Computed properties of TaZrCu (I4mm)

TaZrCu was built from HfZrCu (I4mm; itself made from CuZr2 by substitution) by replacing Hf by Ta.

PBEsol: plane-wave DFT, gave the structure
MACE-MPA-0: machine-learned potential, relaxed for itself
r2SCAN: meta-GGA DFT, relaxed for itself

Computing times, on virtual CPUs of a shared Intel Xeon (Granite Rapids) server
Method | k-points | One run
PBEsol | 12×12×12 | 53 s on 1 CPU
r2SCAN | 12×12×12 | 80 s on 1 CPU
MACE-MPA-0 | n/a | under 1 s on 1 CPU
One run is the wall time to compute the 3-atom cell from scratch, at fixed geometry with those k-points, plus any analysis of its bands, orbitals and charges, which differs between methods.

The density of states is a broadened average over interpolated bands, and can be 20% or more from the value at the Fermi level itself.

The crystal is tetragonal (I4mm). Its primitive cell in JSON:
{"lattice_angstrom": [[0.0, -2.8785, 0.0], [-2.8785, 0.0, 0.0], [1.4392, -1.4392, -6.1216]], "species": ["Cu", "Zr", "Ta"], "fractional": [[0.0057, 0.9943, 0.9886], [0.3414, 0.6586, 0.3172], [0.6529, 0.3471, 0.6942]]}

At 0 K, PBEsol finds no imaginary vibration at the zone centre. In PBEsol it is unstable against its elements.

Property | Method and value
Formation energy (eV/atom) | PBEsol gives 0.032, MACE-MPA-0 gives 0.027, r2SCAN gives 0.049
Volume per atom (Å³) | PBEsol gives 16.91, MACE-MPA-0 gives 17.64, r2SCAN gives 17.36
Bulk modulus (GPa) | PBEsol gives 149, MACE-MPA-0 gives 121
Density of states at E_F (states/eV per atom) | PBEsol gives 0.93, r2SCAN gives 0.86
Shear modulus (GPa) | PBEsol gives 34, MACE-MPA-0 gives 31
Debye temperature from elasticity (K) | PBEsol gives 229, MACE-MPA-0 gives 220
Highest phonon at Γ (cm⁻¹) | PBEsol gives 194, MACE-MPA-0 gives 157

It has no band gap in PBEsol, and the states at the Fermi level are mainly Zr d and Ta d.